Relaxed structures: InGaBi2

In InGaBi2, every Ga atom was replaced by Al or Tl. Each began in the structure of InGaBi2, and the atoms and the lattice relaxed within its symmetry.

InGaBi2 (I-42d), relaxed in GAM (VASP):
{"group": "I-42d", "cell": {"a": 6.853, "c": 13.646}, "sites": [["Bi", "8d", 0.2297, 0.75, 0.625], ["Ga", "4b", 0, 0, 0.5], ["In", "4a", 0, 0, 0]]}

InGaBi2 (I-42d), relaxed in r2SCAN+SOC (our DFT code):
{"group": "I-42d", "cell": {"a": 6.592, "c": 13.11}, "sites": [["Bi", "8d", 0.2287, 0.75, 0.625], ["Ga", "4b", 0, 0, 0.5], ["In", "4a", 0, 0, 0]]}

InGaBi2 (I-42d), relaxed in HSE06 (our DFT code):
{"group": "I-42d", "cell": {"a": 6.557, "c": 13.051}, "sites": [["Bi", "8d", 0.2292, 0.75, 0.625], ["Ga", "4b", 0, 0, 0.5], ["In", "4a", 0, 0, 0]]}

InGaBi2 (I-42d), relaxed in LDA (CP2K):
{"group": "I-42d", "cell": {"a": 6.453, "c": 12.844}, "sites": [["Bi", "8d", 0.2289, 0.75, 0.625], ["Ga", "4b", 0, 0, 0.5], ["In", "4a", 0, 0, 0]]}

InAlBi2 (I-42d), relaxed in GAM (VASP):
{"group": "I-42d", "cell": {"a": 6.803, "c": 13.553}, "sites": [["Al", "4b", 0, 0, 0.5], ["Bi", "8d", 0.2253, 0.75, 0.625], ["In", "4a", 0, 0, 0]]}

InAlBi2 (I-42d), relaxed in r2SCAN+SOC (our DFT code):
{"group": "I-42d", "cell": {"a": 6.578, "c": 13.11}, "sites": [["Al", "4b", 0, 0, 0.5], ["Bi", "8d", 0.2288, 0.75, 0.625], ["In", "4a", 0, 0, 0]]}

InAlBi2 (I-42d), relaxed in HSE06 (our DFT code):
{"group": "I-42d", "cell": {"a": 6.548, "c": 13.064}, "sites": [["Al", "4b", 0, 0, 0.5], ["Bi", "8d", 0.2294, 0.75, 0.625], ["In", "4a", 0, 0, 0]]}

InTlBi2 (I-42d), relaxed in PBEsol (our DFT code):
{"group": "I-42d", "cell": {"a": 6.79, "c": 13.57}, "sites": [["Bi", "8d", 0.2433, 0.75, 0.125], ["In", "4a", 0, 0, 0], ["Tl", "4b", 0, 0, 0.5]]}

InTlBi2 (I-42d), relaxed in GAM (VASP):
{"group": "I-42d", "cell": {"a": 7.153, "c": 14.289}, "sites": [["Bi", "8d", 0.2406, 0.75, 0.125], ["In", "4a", 0, 0, 0], ["Tl", "4b", 0, 0, 0.5]]}

InTlBi2 (I-42d), relaxed in r2SCAN+SOC (our DFT code):
{"group": "I-42d", "cell": {"a": 6.868, "c": 13.722}, "sites": [["Bi", "8d", 0.2431, 0.75, 0.125], ["In", "4a", 0, 0, 0], ["Tl", "4b", 0, 0, 0.5]]}

InTlBi2 (I-42d), relaxed in HSE06 (our DFT code):
{"group": "I-42d", "cell": {"a": 6.817, "c": 13.634}, "sites": [["Bi", "8d", 0.2437, 0.75, 0.125], ["In", "4a", 0, 0, 0], ["Tl", "4b", 0, 0, 0.5]]}

InTlBi2 (I-42d), relaxed in LDA (CP2K):
{"group": "I-42d", "cell": {"a": 6.709, "c": 13.411}, "sites": [["Bi", "8d", 0.2431, 0.75, 0.125], ["In", "4a", 0, 0, 0], ["Tl", "4b", 0, 0, 0.5]]}

InAlBi2 (I-42d), held on the lattice of InGaBi2, relaxed in r2SCAN (our DFT code):
{"group": "I-42d", "cell": {"a": 6.564, "c": 13.053}, "sites": [["Al", "4b", 0, 0, 0.5], ["Bi", "8d", 0.2293, 0.75, 0.625], ["In", "4a", 0, 0, 0]]}

InAlBi2 (I-42d), held on the lattice of InGaBi2, relaxed in PBEsol (our DFT code):
{"group": "I-42d", "cell": {"a": 6.533, "c": 12.997}, "sites": [["Al", "4b", 0, 0, 0.5], ["Bi", "8d", 0.2299, 0.75, 0.625], ["In", "4a", 0, 0, 0]]}

InAlBi2 (I-42d), held on the lattice of InGaBi2, relaxed in GAM (VASP):
{"group": "I-42d", "cell": {"a": 6.853, "c": 13.646}, "sites": [["Al", "4b", 0, 0, 0.5], ["Bi", "8d", 0.2252, 0.75, 0.625], ["In", "4a", 0, 0, 0]]}

InAlBi2 (I-42d), held on the lattice of InGaBi2, relaxed in r2SCAN+SOC (our DFT code):
{"group": "I-42d", "cell": {"a": 6.592, "c": 13.109}, "sites": [["Al", "4b", 0, 0, 0.5], ["Bi", "8d", 0.2288, 0.75, 0.625], ["In", "4a", 0, 0, 0]]}

InAlBi2 (I-42d), held on the lattice of InGaBi2, relaxed in HSE06 (our DFT code):
{"group": "I-42d", "cell": {"a": 6.557, "c": 13.051}, "sites": [["Al", "4b", 0, 0, 0.5], ["Bi", "8d", 0.2295, 0.75, 0.625], ["In", "4a", 0, 0, 0]]}
